Relaxed structures: Ga4N3P

In Ga4N3P, every Ga atom was replaced by Al or In. Each began in the structure of Ga4N3P, and the atoms and the lattice relaxed within its symmetry.

Ga4N3P (R3m), relaxed in WC (Quantum ESPRESSO):
{"group": "R3m", "cell": {"a": 3.332, "c": 33.355}, "sites": [["Ga", "3a", 0, 0, 0.0031], ["Ga", "3a", 0, 0, 0.2597], ["Ga", "3a", 0, 0, 0.4891], ["Ga", "3a", 0, 0, 0.7462], ["N", "3a", 0, 0, 0.4309], ["N", "3a", 0, 0, 0.6876], ["N", "3a", 0, 0, 0.9442], ["P", "3a", 0, 0, 0.1892]]}

Ga4N3P (R3m), relaxed in MS0 (VASP):
{"group": "R3m", "cell": {"a": 3.332, "c": 33.212}, "sites": [["Ga", "3a", 0, 0, 0.0033], ["Ga", "3a", 0, 0, 0.2596], ["Ga", "3a", 0, 0, 0.4891], ["Ga", "3a", 0, 0, 0.7463], ["N", "3a", 0, 0, 0.4309], ["N", "3a", 0, 0, 0.6879], ["N", "3a", 0, 0, 0.9444], ["P", "3a", 0, 0, 0.1886]]}

Ga4N3P (R3m), relaxed in r2SCAN+rVV10 (VASP):
{"group": "R3m", "cell": {"a": 3.33, "c": 33.206}, "sites": [["Ga", "3a", 0, 0, 0.2537], ["Ga", "3a", 0, 0, 0.5106], ["Ga", "3a", 0, 0, 0.7405], ["Ga", "3a", 0, 0, 0.9969], ["N", "3a", 0, 0, 0.0558], ["N", "3a", 0, 0, 0.3124], ["N", "3a", 0, 0, 0.5691], ["P", "3a", 0, 0, 0.811]]}

Al4N3P (R3m), relaxed in r2SCAN (VASP):
{"group": "R3m", "cell": {"a": 3.234, "c": 32.829}, "sites": [["Al", "3a", 0, 0, 0.0032], ["Al", "3a", 0, 0, 0.2612], ["Al", "3a", 0, 0, 0.4872], ["Al", "3a", 0, 0, 0.7454], ["N", "3a", 0, 0, 0.4298], ["N", "3a", 0, 0, 0.6878], ["N", "3a", 0, 0, 0.9454], ["P", "3a", 0, 0, 0.19]]}

Al4N3P (R3m), relaxed in PBEsol (VASP):
{"group": "R3m", "cell": {"a": 3.227, "c": 33.0}, "sites": [["Al", "3a", 0, 0, 0.2548], ["Al", "3a", 0, 0, 0.5134], ["Al", "3a", 0, 0, 0.7384], ["Al", "3a", 0, 0, 0.9966], ["N", "3a", 0, 0, 0.0545], ["N", "3a", 0, 0, 0.3123], ["N", "3a", 0, 0, 0.5706], ["P", "3a", 0, 0, 0.8095]]}

Al4N3P (R3m), relaxed in WC (Quantum ESPRESSO):
{"group": "R3m", "cell": {"a": 3.234, "c": 33.004}, "sites": [["Al", "3a", 0, 0, 0.0033], ["Al", "3a", 0, 0, 0.2615], ["Al", "3a", 0, 0, 0.4868], ["Al", "3a", 0, 0, 0.7453], ["N", "3a", 0, 0, 0.4295], ["N", "3a", 0, 0, 0.6877], ["N", "3a", 0, 0, 0.9455], ["P", "3a", 0, 0, 0.1903]]}

Al4N3P (R3m), relaxed in MS0 (VASP):
{"group": "R3m", "cell": {"a": 3.248, "c": 32.736}, "sites": [["Al", "3a", 0, 0, 0.2544], ["Al", "3a", 0, 0, 0.5125], ["Al", "3a", 0, 0, 0.7389], ["Al", "3a", 0, 0, 0.9967], ["N", "3a", 0, 0, 0.0547], ["N", "3a", 0, 0, 0.3122], ["N", "3a", 0, 0, 0.5702], ["P", "3a", 0, 0, 0.8104]]}

Al4N3P (R3m), relaxed in r2SCAN+rVV10 (VASP):
{"group": "R3m", "cell": {"a": 3.228, "c": 32.815}, "sites": [["Al", "3a", 0, 0, 0.2546], ["Al", "3a", 0, 0, 0.5129], ["Al", "3a", 0, 0, 0.7387], ["Al", "3a", 0, 0, 0.9968], ["N", "3a", 0, 0, 0.0546], ["N", "3a", 0, 0, 0.3122], ["N", "3a", 0, 0, 0.5703], ["P", "3a", 0, 0, 0.8099]]}

In4N3P (R3m), relaxed in r2SCAN (VASP):
{"group": "R3m", "cell": {"a": 3.67, "c": 36.718}, "sites": [["In", "3a", 0, 0, 0.0029], ["In", "3a", 0, 0, 0.2592], ["In", "3a", 0, 0, 0.4898], ["In", "3a", 0, 0, 0.7464], ["N", "3a", 0, 0, 0.4312], ["N", "3a", 0, 0, 0.6873], ["N", "3a", 0, 0, 0.9436], ["P", "3a", 0, 0, 0.1896]]}

In4N3P (R3m), relaxed in PBEsol (VASP):
{"group": "R3m", "cell": {"a": 3.651, "c": 36.687}, "sites": [["In", "3a", 0, 0, 0.003], ["In", "3a", 0, 0, 0.2594], ["In", "3a", 0, 0, 0.4895], ["In", "3a", 0, 0, 0.7463], ["N", "3a", 0, 0, 0.4311], ["N", "3a", 0, 0, 0.6873], ["N", "3a", 0, 0, 0.9437], ["P", "3a", 0, 0, 0.1898]]}

In4N3P (R3m), relaxed in r2SCAN+rVV10 (VASP):
{"group": "R3m", "cell": {"a": 3.659, "c": 36.646}, "sites": [["In", "3a", 0, 0, 0.003], ["In", "3a", 0, 0, 0.2593], ["In", "3a", 0, 0, 0.4897], ["In", "3a", 0, 0, 0.7463], ["N", "3a", 0, 0, 0.431], ["N", "3a", 0, 0, 0.6873], ["N", "3a", 0, 0, 0.9437], ["P", "3a", 0, 0, 0.1897]]}

Al4N3P (R3m), held on the lattice of Ga4N3P, relaxed in r2SCAN (VASP):
{"group": "R3m", "cell": {"a": 3.339, "c": 33.269}, "sites": [["Al", "3a", 0, 0, 0.0032], ["Al", "3a", 0, 0, 0.2608], ["Al", "3a", 0, 0, 0.488], ["Al", "3a", 0, 0, 0.7457], ["N", "3a", 0, 0, 0.4302], ["N", "3a", 0, 0, 0.6879], ["N", "3a", 0, 0, 0.9453], ["P", "3a", 0, 0, 0.1889]]}

Al4N3P (R3m), held on the lattice of Ga4N3P, relaxed in PBEsol (VASP):
{"group": "R3m", "cell": {"a": 3.325, "c": 33.297}, "sites": [["Al", "3a", 0, 0, 0.2545], ["Al", "3a", 0, 0, 0.5129], ["Al", "3a", 0, 0, 0.7384], ["Al", "3a", 0, 0, 0.9966], ["N", "3a", 0, 0, 0.0546], ["N", "3a", 0, 0, 0.3122], ["N", "3a", 0, 0, 0.5704], ["P", "3a", 0, 0, 0.8105]]}

Al4N3P (R3m), held on the lattice of Ga4N3P, relaxed in r2SCAN+rVV10 (VASP):
{"group": "R3m", "cell": {"a": 3.33, "c": 33.203}, "sites": [["Al", "3a", 0, 0, 0.2543], ["Al", "3a", 0, 0, 0.5121], ["Al", "3a", 0, 0, 0.7391], ["Al", "3a", 0, 0, 0.9968], ["N", "3a", 0, 0, 0.0547], ["N", "3a", 0, 0, 0.3121], ["N", "3a", 0, 0, 0.5699], ["P", "3a", 0, 0, 0.811]]}
